Relaxed structures: Hf2TiS5Se

Sheets with different numbers of layers were taken from layered Hf2TiS5Se, stacked as in the bulk. Each sheet stands free in vacuum, and its atoms and in-plane lattice relaxed.

Hf2TiS5Se (Cm), relaxed in rVV10 (our DFT code):
{"group": "Cm", "cell": {"a": 13.245, "b": 3.625, "c": 8.651, "beta": 105.35}, "sites": [["Hf", "2a", 0.0022, 0, 0.9994], ["Hf", "2a", 0.3325, 0, 0.6619], ["S", "2a", 0.1431, 0.5, 0.0409], ["S", "2a", 0.1937, 0.5, 0.628], ["S", "2a", 0.2985, 0, 0.3572], ["S", "2a", 0.3611, 0, 0.9679], ["S", "2a", 0.4746, 0.5, 0.6952], ["Se", "2a", 0.0244, 0, 0.3168], ["Ti", "2a", 0.1698, 0.5, 0.3327]]}

Hf2TiS5Se (Cm), relaxed in SCAN+rVV10 (VASP):
{"group": "Cm", "cell": {"a": 13.244, "b": 3.576, "c": 8.589, "beta": 106.15}, "sites": [["Hf", "2a", 0.0014, 0, 0.9993], ["Hf", "2a", 0.3328, 0, 0.6622], ["S", "2a", 0.1404, 0.5, 0.0407], ["S", "2a", 0.1957, 0.5, 0.6272], ["S", "2a", 0.2982, 0, 0.3594], ["S", "2a", 0.3625, 0, 0.9669], ["S", "2a", 0.4728, 0.5, 0.6969], ["Se", "2a", 0.0267, 0, 0.3149], ["Ti", "2a", 0.1695, 0.5, 0.3325]]}

A sheet of Hf2TiS5Se (Cm), 1 layer, relaxed in HSE06+D3 (VASP):
9
Lattice="9.4448 0.0012 0 -0.6766 3.5091 0 0 0 16.0676" pbc="T T F"
S 6.754 3.122 6.501
S 3.948 0.761 6.601
S 0.763 1.967 6.59
Hf 6.037 1.164 7.939
Hf 0.009 0.002 7.981
Ti 2.716 2.343 7.977
S 8.069 1.556 9.415
S 4.674 2.721 9.371
Se 2.102 0.405 9.555

A sheet of Hf2TiS5Se (Cm), 1 layer, relaxed in rVV10 (our DFT code):
9
Lattice="9.5735 -0.0023 0 -0.6871 3.5638 0 0 0 16.0676" pbc="T T F"
S 6.843 3.168 6.487
S 4.007 0.773 6.584
S 0.77 1.996 6.569
Hf 6.116 1.179 7.946
Hf 0.009 0.002 7.98
Ti 2.749 2.378 7.958
S 8.185 1.578 9.435
S 4.737 2.761 9.39
Se 2.129 0.411 9.581

A sheet of Hf2TiS5Se (Cm), 1 layer, relaxed in r2SCAN+D3(BJ) (our DFT code):
9
Lattice="9.4844 -0.0014 0 -0.6804 3.5289 0 0 0 16.0676" pbc="T T F"
S 6.78 3.137 6.503
S 3.969 0.765 6.601
S 0.762 1.977 6.588
Hf 6.062 1.169 7.943
Hf 0.009 0.002 7.981
Ti 2.725 2.355 7.971
S 8.106 1.563 9.417
S 4.695 2.735 9.373
Se 2.108 0.406 9.554

A sheet of Hf2TiS5Se (Cm), 1 layer, relaxed in r2SCAN+rVV10 (our DFT code):
9
Lattice="9.4798 -0.0016 0 -0.6801 3.5275 0 0 0 16.0676" pbc="T T F"
S 6.776 3.136 6.503
S 3.968 0.765 6.6
S 0.761 1.976 6.587
Hf 6.059 1.168 7.944
Hf 0.009 0.002 7.98
Ti 2.724 2.354 7.971
S 8.102 1.562 9.418
S 4.693 2.734 9.375
Se 2.107 0.406 9.553

A sheet of Hf2TiS5Se (Cm), 1 layer, relaxed in SCAN+rVV10 (VASP):
9
Lattice="9.4501 -0.0009 0 -0.6777 3.5151 0 0 0 16.0676" pbc="T T F"
S 6.751 3.125 6.51
S 3.963 0.764 6.609
S 0.759 1.969 6.591
Hf 6.039 1.164 7.945
Hf 0.002 0 7.968
Ti 2.715 2.346 7.98
S 8.082 1.558 9.405
S 4.689 2.727 9.37
Se 2.089 0.403 9.553

A sheet of Hf2TiS5Se (Cm), 2 layers, relaxed in HSE06+D3 (VASP):
18
Lattice="9.4414 0.0014 0 -0.6763 3.5075 0 0 0 21.9454" pbc="T T F"
S 6.746 3.12 6.389
S 3.947 0.761 6.492
S 0.765 1.966 6.475
Hf 6.034 1.163 7.833
Hf 0.007 0.001 7.862
Ti 2.716 2.343 7.87
S 8.069 1.556 9.3
S 4.671 2.72 9.264
Se 2.096 0.404 9.437
S 4.133 0.797 12.499
S 0.657 1.946 12.589
S 6.909 3.151 12.576
Hf 2.742 2.348 13.938
Ti 0.095 0.018 13.957
Hf 6.158 1.187 13.969
S 2.049 0.395 15.363
S 4.777 2.74 15.408
Se 8.251 1.591 15.54

A sheet of Hf2TiS5Se (Cm), 2 layers, relaxed in rVV10 (our DFT code):
18
Lattice="9.5718 -0.002 0 -0.6869 3.5625 0 0 0 21.9454" pbc="T T F"
S 6.836 3.166 6.476
S 4.013 0.774 6.582
S 0.78 1.998 6.552
Hf 0.011 0.002 7.95
Hf 6.121 1.18 7.946
Ti 2.758 2.379 7.963
S 8.195 1.58 9.42
S 4.744 2.762 9.394
Se 2.122 0.409 9.565
S 4.183 0.807 12.389
S 6.991 3.195 12.444
S 0.669 1.976 12.463
Ti 0.082 0.016 13.825
Hf 6.238 1.203 13.868
Hf 2.771 2.382 13.855
S 2.069 0.399 15.282
S 4.846 2.782 15.329
Se 8.36 1.612 15.46

A sheet of Hf2TiS5Se (Cm), 2 layers, relaxed in r2SCAN+D3(BJ) (our DFT code):
18
Lattice="9.4762 -0.0013 0 -0.6797 3.5255 0 0 0 21.9454" pbc="T T F"
S 6.769 3.133 6.488
S 3.972 0.766 6.593
S 0.77 1.977 6.567
Hf 6.06 1.168 7.938
Hf 0.011 0.002 7.952
Ti 2.73 2.355 7.968
S 8.109 1.563 9.398
S 4.696 2.734 9.371
Se 2.1 0.405 9.533
S 4.143 0.799 12.408
S 0.661 1.956 12.486
S 6.921 3.163 12.471
Ti 0.087 0.017 13.845
Hf 2.746 2.358 13.85
Hf 6.177 1.191 13.874
S 2.052 0.396 15.268
S 4.794 2.752 15.314
Se 8.275 1.596 15.438

A sheet of Hf2TiS5Se (Cm), 2 layers, relaxed in r2SCAN+rVV10 (our DFT code):
18
Lattice="9.4766 -0.0015 0 -0.6799 3.5262 0 0 0 21.9454" pbc="T T F"
S 6.769 3.134 6.481
S 3.971 0.766 6.584
S 0.767 1.977 6.559
Hf 0.01 0.002 7.945
Hf 6.059 1.168 7.931
Ti 2.728 2.355 7.958
S 8.108 1.563 9.394
S 4.695 2.734 9.365
Se 2.1 0.405 9.527
S 4.144 0.799 12.413
S 0.662 1.956 12.492
S 6.923 3.163 12.477
Ti 0.089 0.017 13.854
Hf 6.178 1.191 13.881
Hf 2.748 2.358 13.856
S 2.054 0.396 15.276
S 4.795 2.753 15.322
Se 8.276 1.596 15.446

A sheet of Hf2TiS5Se (Cm), 2 layers, relaxed in SCAN+rVV10 (VASP):
18
Lattice="9.447 -0.0005 0 -0.6774 3.5133 0 0 0 21.9454" pbc="T T F"
S 0.741 1.965 6.55
S 6.72 3.118 6.478
S 3.944 0.76 6.575
Hf 6.01 1.159 7.922
Ti 2.686 2.34 7.949
Hf 8.747 3.508 7.922
S 4.662 2.721 9.35
S 8.066 1.555 9.365
Se 2.06 0.397 9.515
S 4.152 0.8 12.428
S 0.691 1.955 12.514
S 6.927 3.157 12.496
Ti 0.117 0.023 13.884
Hf 6.182 1.192 13.879
Hf 2.765 2.355 13.866
S 2.083 0.402 15.29
S 4.808 2.749 15.314
Se 8.263 1.593 15.464

A sheet of Hf2TiS5Se (Cm), 3 layers, relaxed in HSE06+D3 (VASP):
27
Lattice="9.435 0.0014 0 -0.6758 3.5051 0 0 0 27.8231" pbc="T T F"
S 6.742 3.118 6.287
S 3.946 0.761 6.39
S 0.766 1.965 6.372
Hf 6.031 1.163 7.732
Hf 0.008 0.002 7.759
Ti 2.714 2.341 7.769
S 8.065 1.555 9.199
S 4.67 2.718 9.164
Se 2.095 0.404 9.337
S 4.125 0.795 12.388
S 0.657 1.944 12.48
S 6.905 3.149 12.461
Hf 2.739 2.346 13.831
Ti 0.095 0.018 13.85
Hf 6.151 1.186 13.851
S 2.049 0.395 15.256
S 4.776 2.739 15.293
Se 8.24 1.589 15.423
S 0.836 1.979 18.478
S 4.285 0.826 18.554
S 6.798 3.128 18.567
Hf 0.122 0.024 19.917
Ti 6.237 1.202 19.936
Hf 2.86 2.369 19.948
S 8.189 1.579 21.343
S 2.155 0.416 21.387
Se 4.951 2.772 21.52

A sheet of Hf2TiS5Se (Cm), 3 layers, relaxed in rVV10 (our DFT code):
27
Lattice="9.5725 -0.0019 0 -0.6869 3.5626 0 0 0 27.8231" pbc="T T F"
S 6.836 3.166 6.488
S 4.013 0.774 6.595
S 0.78 1.998 6.564
Hf 0.011 0.002 7.961
Hf 6.121 1.18 7.959
Ti 2.759 2.379 7.976
S 8.196 1.58 9.432
S 4.744 2.762 9.407
Se 2.121 0.409 9.578
S 4.18 0.806 12.379
S 7.002 3.197 12.429
S 0.676 1.978 12.461
Ti 0.093 0.018 13.828
Hf 6.242 1.203 13.84
Hf 2.778 2.383 13.853
S 2.078 0.401 15.283
S 4.858 2.784 15.313
Se 8.354 1.611 15.444
S 4.336 0.836 18.309
S 0.842 2.01 18.255
S 6.9 3.178 18.327
Hf 0.116 0.022 19.721
Ti 6.313 1.217 19.688
Hf 2.897 2.406 19.735
S 8.3 1.6 21.147
S 2.192 0.423 21.195
Se 5.019 2.815 21.325

A sheet of Hf2TiS5Se (Cm), 3 layers, relaxed in r2SCAN+D3(BJ) (our DFT code):
27
Lattice="9.4729 -0.0015 0 -0.6796 3.5247 0 0 0 27.8231" pbc="T T F"
S 6.767 3.133 6.484
S 3.97 0.765 6.589
S 0.77 1.976 6.563
Hf 0.012 0.002 7.947
Hf 6.059 1.168 7.934
Ti 2.73 2.354 7.965
S 8.107 1.563 9.394
S 4.696 2.733 9.367
Se 2.1 0.405 9.53
S 4.138 0.798 12.395
S 0.666 1.956 12.479
S 6.927 3.163 12.453
Ti 0.095 0.018 13.841
Hf 6.177 1.191 13.846
Hf 2.75 2.358 13.843
S 2.058 0.397 15.262
S 4.802 2.754 15.295
Se 8.268 1.594 15.417
S 0.835 1.989 18.29
S 4.291 0.827 18.353
S 6.827 3.144 18.367
Hf 0.118 0.023 19.731
Ti 6.253 1.206 19.726
Hf 2.868 2.381 19.756
S 8.217 1.584 21.15
S 2.164 0.417 21.197
Se 4.966 2.785 21.32

A sheet of Hf2TiS5Se (Cm), 3 layers, relaxed in r2SCAN+rVV10 (our DFT code):
27
Lattice="9.4758 -0.0015 0 -0.6798 3.5259 0 0 0 27.8231" pbc="T T F"
S 0.767 1.976 6.546
S 6.767 3.133 6.468
S 3.971 0.766 6.571
Hf 0.009 0.002 7.932
Hf 6.059 1.168 7.919
Ti 2.728 2.354 7.946
S 8.107 1.563 9.38
S 4.694 2.734 9.352
Se 2.099 0.405 9.514
S 4.14 0.798 12.392
S 0.667 1.957 12.476
S 6.929 3.164 12.451
Ti 0.095 0.018 13.842
Hf 6.179 1.191 13.847
Hf 2.751 2.359 13.842
S 2.059 0.397 15.264
S 4.803 2.754 15.297
Se 8.27 1.594 15.419
S 0.837 1.99 18.304
S 4.294 0.828 18.368
S 6.831 3.145 18.382
Hf 0.12 0.023 19.747
Ti 6.257 1.206 19.744
Hf 2.871 2.382 19.772
S 2.167 0.418 21.213
S 8.222 1.585 21.167
Se 4.968 2.786 21.337
